Relaxed structures: CaYTeSe

In CaYTeSe, a fraction x of the Ca atoms was replaced by Mg. Every composition used one cell of 12 atoms with 3 of these sites, and the atoms and the lattice relaxed.

CaYTeSe (Cm), relaxed in r2SCAN (our DFT code):
{"group": "Cm", "cell": {"a": 7.339, "b": 4.234, "c": 7.503, "beta": 109.07}, "sites": [["Ca", "2a", 0.0002, 0, 0.0004], ["Se", "2a", 0.2566, 0, 0.77], ["Te", "2a", 0.2594, 0.5, 0.2784], ["Y", "2a", 0.0145, 0.5, 0.5436]]}

CaYTeSe (Cm), relaxed in PBEsol (our DFT code):
{"group": "Cm", "cell": {"a": 7.233, "b": 4.171, "c": 7.42, "beta": 108.99}, "sites": [["Ca", "2a", 0.0001, 0, 0.9999], ["Se", "2a", 0.2567, 0, 0.7703], ["Te", "2a", 0.2593, 0.5, 0.2781], ["Y", "2a", 0.0147, 0.5, 0.5442]]}

CaYTeSe (Cm), relaxed in N12 (VASP):
{"group": "Cm", "cell": {"a": 7.215, "b": 4.161, "c": 7.426, "beta": 108.94}, "sites": [["Ca", "2a", 0.4997, 0.5, 0.9989], ["Se", "2a", 0.2568, 0, 0.7706], ["Te", "2a", 0.2594, 0.5, 0.2783], ["Y", "2a", 0.0148, 0.5, 0.5445]]}

CaYTeSe (Cm), relaxed in HSE06 (our DFT code):
{"group": "Cm", "cell": {"a": 7.313, "b": 4.22, "c": 7.5, "beta": 109.02}, "sites": [["Ca", "2a", 0.0002, 0, 0.0004], ["Se", "2a", 0.2564, 0, 0.7694], ["Te", "2a", 0.2597, 0.5, 0.2791], ["Y", "2a", 0.0145, 0.5, 0.5436]]}

Ca2MgY3Te3Se3 (Cm), relaxed in PBEsol (our DFT code):
{"group": "Cm", "cell": {"a": 7.142, "b": 12.345, "c": 7.417, "beta": 108.7}, "sites": [["Ca", "4b", 0.0008, 0.3343, 0.0022], ["Mg", "2a", 0.4992, 0.5, 0.9959], ["Se", "2a", 0.2462, 0, 0.7729], ["Se", "4b", 0.2659, 0.3393, 0.7792], ["Te", "2a", 0.2714, 0.5, 0.2759], ["Te", "4b", 0.2497, 0.1603, 0.2703], ["Y", "2a", 0.0149, 0.5, 0.5427], ["Y", "4b", 0.014, 0.172, 0.5432]]}

Ca2MgY3Te3Se3 (Cm), relaxed in N12 (VASP):
{"group": "Cm", "cell": {"a": 7.109, "b": 12.28, "c": 7.436, "beta": 108.52}, "sites": [["Ca", "4b", 0.0008, 0.3347, 0.0019], ["Mg", "2a", 0.4986, 0.5, 0.9941], ["Se", "2a", 0.2446, 0, 0.7727], ["Se", "4b", 0.2676, 0.3402, 0.781], ["Te", "2a", 0.2725, 0.5, 0.2774], ["Te", "4b", 0.2486, 0.1597, 0.2691], ["Y", "2a", 0.0136, 0.5, 0.543], ["Y", "4b", 0.0145, 0.1735, 0.543]]}

Ca2MgY3Te3Se3 (Cm), relaxed in HSE06 (our DFT code):
{"group": "Cm", "cell": {"a": 7.215, "b": 12.457, "c": 7.497, "beta": 108.65}, "sites": [["Ca", "4b", 0.4988, 0.1658, 0.9974], ["Mg", "2a", 0.0009, 0, 0.0035], ["Se", "2a", 0.2554, 0.5, 0.2275], ["Se", "4b", 0.2332, 0.1597, 0.2214], ["Te", "2a", 0.2284, 0, 0.7224], ["Te", "4b", 0.2504, 0.3401, 0.7296], ["Y", "2a", 0.4875, 0, 0.4573], ["Y", "4b", 0.4852, 0.3272, 0.4577]]}

CaMg2Y3Te3Se3 (Cm), relaxed in PBEsol (our DFT code):
{"group": "Cm", "cell": {"a": 7.023, "b": 12.148, "c": 7.438, "beta": 108.39}, "sites": [["Ca", "2a", 0.1685, 0.5, 0.0013], ["Mg", "4b", 0.1665, 0.1687, 0.0007], ["Se", "2a", 0.4459, 0.5, 0.7872], ["Se", "4b", 0.4195, 0.1742, 0.7822], ["Te", "2a", 0.4068, 0, 0.2594], ["Te", "4b", 0.4287, 0.3273, 0.269], ["Y", "2a", 0.1841, 0, 0.5418], ["Y", "4b", 0.1789, 0.3399, 0.5419]]}

MgYTeSe (Cm), relaxed in r2SCAN (our DFT code):
{"group": "Cm", "cell": {"a": 6.989, "b": 4.035, "c": 7.477, "beta": 108.18}, "sites": [["Mg", "2a", 0.4992, 0.5, 0.9975], ["Se", "2a", 0.2357, 0.5, 0.2074], ["Te", "2a", 0.2477, 0, 0.7427], ["Y", "2a", 0.4866, 0, 0.46]]}

MgYTeSe (Cm), relaxed in PBEsol (our DFT code):
{"group": "Cm", "cell": {"a": 6.893, "b": 3.981, "c": 7.449, "beta": 107.99}, "sites": [["Mg", "2a", 0.4993, 0.5, 0.9979], ["Se", "2a", 0.2363, 0.5, 0.2088], ["Te", "2a", 0.2471, 0, 0.7411], ["Y", "2a", 0.4865, 0, 0.4598]]}

MgYTeSe (Cm), relaxed in HSE06 (our DFT code):
{"group": "Cm", "cell": {"a": 6.959, "b": 4.015, "c": 7.473, "beta": 108.07}, "sites": [["Mg", "2a", 0.4992, 0.5, 0.9973], ["Se", "2a", 0.2359, 0.5, 0.2081], ["Te", "2a", 0.2475, 0, 0.7421], ["Y", "2a", 0.4867, 0, 0.4601]]}
